Relaxed structures: SnO

Sheets with different numbers of (010) layers were taken from layered SnO, stacked as in the bulk. Each sheet stands free in vacuum, and its atoms and in-plane lattice relaxed.

A sheet of SnO (Pmn21), 1 layer, relaxed in PBE+D3(BJ) (VASP):
4
Lattice="3.881 0 0 0 3.3809 0 0 0 15.6976" pbc="T T F"
Sn 0.115 1.69 6.508
O 2.795 0 7.172
O 0.855 1.69 8.526
Sn 2.056 0 9.19

A sheet of SnO (Pmn21), 2 layers, relaxed in PBE+D3(BJ) (VASP):
8
Lattice="3.8628 0 0 0 3.3678 0 0 0 21.4198" pbc="T T F"
Sn 0.121 1.684 6.481
O 2.778 0 7.145
O 0.849 1.684 8.502
Sn 2.047 0 9.173
Sn 0.116 1.684 12.247
O 2.78 0 12.918
O 0.846 1.684 14.274
Sn 2.052 0 14.939
